Relaxed structures: ScSbS3

In ScSbS3, a fraction x of the Sb atoms was replaced by As. Every composition used one cell of 10 atoms with 2 of these sites, and the atoms and the lattice relaxed.

ScSbS3 (P21/m), relaxed in r2SCAN+D3(BJ) (our DFT code):
{"group": "P2_1/m", "cell": {"a": 6.803, "b": 3.74, "c": 9.086, "beta": 90.56}, "sites": [["S", "2e", 0.0945, 0.75, 0.6699], ["S", "2e", 0.213, 0.25, 0.0128], ["S", "2e", 0.4029, 0.75, 0.3365], ["Sb", "2e", 0.4196, 0.75, 0.801], ["Sc", "2e", 0.0678, 0.75, 0.1787]]}

ScSbS3 (P21/m), relaxed in HSE06+D3(BJ) (our DFT code):
{"group": "P2_1/m", "cell": {"a": 6.75, "b": 3.698, "c": 8.833, "beta": 90.65}, "sites": [["S", "2e", 0.0966, 0.75, 0.663], ["S", "2e", 0.2123, 0.25, 0.0132], ["S", "2e", 0.4047, 0.75, 0.341], ["Sb", "2e", 0.4194, 0.75, 0.8011], ["Sc", "2e", 0.0682, 0.75, 0.1829]]}

ScSbS3 (P21/m), relaxed in LDA (CP2K):
{"group": "P2_1/m", "cell": {"a": 6.692, "b": 3.693, "c": 8.844, "beta": 90.16}, "sites": [["S", "2e", 0.09, 0.75, 0.6652], ["S", "2e", 0.2171, 0.25, 0.011], ["S", "2e", 0.3934, 0.75, 0.3437], ["Sb", "2e", 0.4223, 0.75, 0.7995], ["Sc", "2e", 0.0671, 0.75, 0.1805]]}

Sc2SbAsS6 (Pm), relaxed in rVV10 (our DFT code):
{"group": "Pm", "cell": {"a": 6.727, "b": 3.735, "c": 9.141, "beta": 90.27}, "sites": [["As", "1b", 0.412, 0.5, 0.791], ["S", "1a", 0.2233, 0, 0.0069], ["S", "1a", 0.582, 0, 0.6673], ["S", "1a", 0.917, 0, 0.3338], ["S", "1b", 0.1058, 0.5, 0.6686], ["S", "1b", 0.3961, 0.5, 0.3448], ["S", "1b", 0.7809, 0.5, 0.9855], ["Sb", "1a", 0.5797, 0, 0.2035], ["Sc", "1a", 0.9319, 0, 0.8227], ["Sc", "1b", 0.0713, 0.5, 0.176]]}

Sc2SbAsS6 (Pm), relaxed in HSE06+D3(BJ) (our DFT code):
{"group": "Pm", "cell": {"a": 6.594, "b": 3.631, "c": 8.867, "beta": 90.57}, "sites": [["As", "1b", 0.4108, 0.5, 0.795], ["S", "1a", 0.2241, 0, 0.0058], ["S", "1a", 0.5747, 0, 0.6683], ["S", "1a", 0.9129, 0, 0.3377], ["S", "1b", 0.1111, 0.5, 0.6652], ["S", "1b", 0.402, 0.5, 0.3456], ["S", "1b", 0.7801, 0.5, 0.9849], ["Sb", "1a", 0.5814, 0, 0.2012], ["Sc", "1a", 0.9304, 0, 0.8194], ["Sc", "1b", 0.0725, 0.5, 0.1769]]}

Sc2SbAsS6 (Pm), relaxed in LDA (CP2K):
{"group": "Pm", "cell": {"a": 6.543, "b": 3.624, "c": 8.83, "beta": 90.27}, "sites": [["As", "1b", 0.4141, 0.5, 0.7986], ["S", "1a", 0.2281, 0, 0.0027], ["S", "1a", 0.5817, 0, 0.6679], ["S", "1a", 0.9194, 0, 0.3359], ["S", "1b", 0.1078, 0.5, 0.6669], ["S", "1b", 0.3921, 0.5, 0.3481], ["S", "1b", 0.7762, 0.5, 0.9855], ["Sb", "1a", 0.5789, 0, 0.2017], ["Sc", "1a", 0.9306, 0, 0.8185], ["Sc", "1b", 0.0712, 0.5, 0.1744]]}

ScAsS3 (P21/m), relaxed in rVV10 (our DFT code):
{"group": "P2_1/m", "cell": {"a": 6.556, "b": 3.671, "c": 9.151, "beta": 90.06}, "sites": [["As", "2e", 0.4116, 0.75, 0.7896], ["S", "2e", 0.0977, 0.75, 0.6675], ["S", "2e", 0.2304, 0.25, 0.0078], ["S", "2e", 0.4154, 0.75, 0.3372], ["Sc", "2e", 0.0725, 0.75, 0.1722]]}

ScAsS3 (P21/m), relaxed in HSE06+D3(BJ) (our DFT code):
{"group": "P2_1/m", "cell": {"a": 6.411, "b": 3.569, "c": 8.888, "beta": 90.24}, "sites": [["As", "2e", 0.4102, 0.75, 0.7924], ["S", "2e", 0.1013, 0.75, 0.6643], ["S", "2e", 0.2333, 0.25, 0.0065], ["S", "2e", 0.4215, 0.75, 0.337], ["Sc", "2e", 0.0742, 0.75, 0.1738]]}
